Sc2Ga3N5 (Imm2)

This crystal was modelled from Sc2Al3N5 (Imm2; itself made from AlN by substitution) by replacing Al by Ga.

Method
Our DFT code relaxed the cell in r2SCAN, with our DFT code's soft PAW datasets, plane waves to 500 eV, Gaussian smearing of 0.02 eV. That geometry also served for the hybrid HSE06 (our DFT code).

Computing times, on virtual CPUs of a shared AMD EPYC server
Method | k-points | One run
r2SCAN (our DFT code) | 8×8×8 | 2.2 min on 1 CPU
MS-B86bl (VASP) | 8×8×8 | not given
r2SCAN+rVV10 (our DFT code) | 8×8×8 | 85 s on 1 CPU
HSE06 (our DFT code) | 4×4×4 | 74 s on 1 CPU
DD-r2SCANH (our DFT code) | 4×4×4 | 73 s on 2 CPUs
One run is the wall time to compute the 10-atom cell from scratch, at fixed geometry with those k-points, plus any analysis of its bands, orbitals and charges, which differs between methods. One run of DD-r2SCANH (our DFT code) leaves out the run for its permittivity.

For the thermal conductivity, force constants were fitted to randomly displaced supercells, with k-meshes of their own, for the phonons' Boltzmann equation with three-phonon, four-phonon and isotope scattering. The crystal is perfect, ordered and at its 0 K volume, and conduction and scattering by electrons are left out. With r2SCAN or PBEsol, half of about 90 measured crystals came within a fifth and nine in ten within a factor of 2, not counting the softest and most anharmonic, for which no value is given. A random alloy can conduct several times less than an ordered one, and tens of times less if its masses differ widely. A learned potential lacks long-range dipole forces, and is typically 10 to 25% from DFT.

Structure
The crystal is orthorhombic (Imm2). Its primitive cell in fractional coordinates:
a, b, c = 3.282, 4.576, 8.813 Å; α, β, γ = 74.95°, 100.73°, 90°
N 0.5 0.2367 0
N 0.0932 0.6431 0.1863
N 0.6947 0.0802 0.3894
N 0.3053 0.4697 0.6106
N 0.9068 0.8294 0.8137
Ga 0 0.9925 0
Ga 0.5941 0.4032 0.1881
Ga 0.4059 0.5913 0.8119
Sc 0.1958 0.8061 0.3917
Sc 0.8042 0.1978 0.6083

Properties
Band gap (eV): r2SCAN gives 2.91, HSE06 gives 3.66
Formation energy (eV/atom): r2SCAN gives −1.075
Volume per atom (Å³): r2SCAN gives 12.54
Mean lattice thermal conductivity at 300 K (W/(m K)): r2SCAN gives 51.6

In r2SCAN the gap is indirect; the valence edge is mainly N p; the conduction edge is mainly Sc d.

Stability
At 0 K, r2SCAN finds no imaginary vibration at the zone centre.